Crystal record: CaYLiS3 (C2/m)

This crystal was built from CaYAgS3 (C2/m) by replacing Ag by Li.

We optimised the atoms and lattice with plane-wave HSE06, keeping the symmetry. We then ran the hybrid DSH on the result. For comparison we relaxed it with r2SCAN and the machine-learned potential SevenNet-l3i5.

Computing times, on virtual CPUs of a shared Intel Xeon server
Method | k-points | One run
HSE06 | 4×2×4 | 2.3 min on 1 CPU
r2SCAN | 7×4×7 | 3.9 min on 1 CPU
DSH | 4×2×4 | 3.7 min on 1 CPU
SevenNet-l3i5 | n/a | under 1 s on 1 CPU
One run is the wall time to compute the 12-atom cell from scratch, at fixed geometry with those k-points, plus any analysis of its bands, orbitals and charges, which differs between methods. One run of DSH leaves out the run for its permittivity. Semilocal runs correct the energies, forces and stresses of HSE06 for a coarse k-mesh, and a single run's time leaves them out.

The formation energy's elemental references include the S8 molecule. DSH is the doubly screened hybrid on PBE, with full exact exchange at short range, a share 1/ε∞ at long range, and a range that follows from the valence electrons' density. By the cell's electronic permittivity in r2SCAN, 1/ε∞ is 19.1%. The HSE06 k-mesh is coarse, which can put its gap about 0.05 eV off.

Property | Method and value
Band gap (eV) | HSE06 gives 2.46, r2SCAN gives 1.92, DSH gives 3.06
Formation energy (eV/atom) | HSE06 gives −2.119, r2SCAN gives −2.222, SevenNet-l3i5 gives −1.925
Volume per atom (Å³) | HSE06 gives 21.13, r2SCAN gives 21.22, SevenNet-l3i5 gives 21.44
Bulk modulus (GPa) | SevenNet-l3i5 gives 59
Harmonic-mean electron mass (m_e) | r2SCAN gives 0.423
Shear modulus (GPa) | SevenNet-l3i5 gives 31
Debye temperature from elasticity (K) | SevenNet-l3i5 gives 382

In HSE06 the gap is indirect.

At 0 K, HSE06 finds no imaginary vibration at the zone centre.

The crystal is monoclinic (C2/m). Its primitive cell in POSCAR format:
CaYLiS3
1.0
0 3.8631 0
-1.9443 0 7.8495
8.376 -1.9316 -0.0559
S Ca Y Li
6 2 2 2
Direct
0 0 0
0.5 0.5 0
0.1665 0.3525 0.333
0.8335 0.6475 0.667
0.1764 0.8282 0.3528
0.8236 0.1718 0.6472
0.3693 0.936 0.7386
0.6307 0.064 0.2614
0.334 0.4069 0.6679
0.666 0.5931 0.3321
0.9999 0.7005 0.9999
0.0001 0.2995 0.0001

Li has 5 S at 2.42 to 2.88 Å; Ca has 7 S at 2.87 to 3.13 Å; Y has 6 S at 2.69 to 2.74 Å.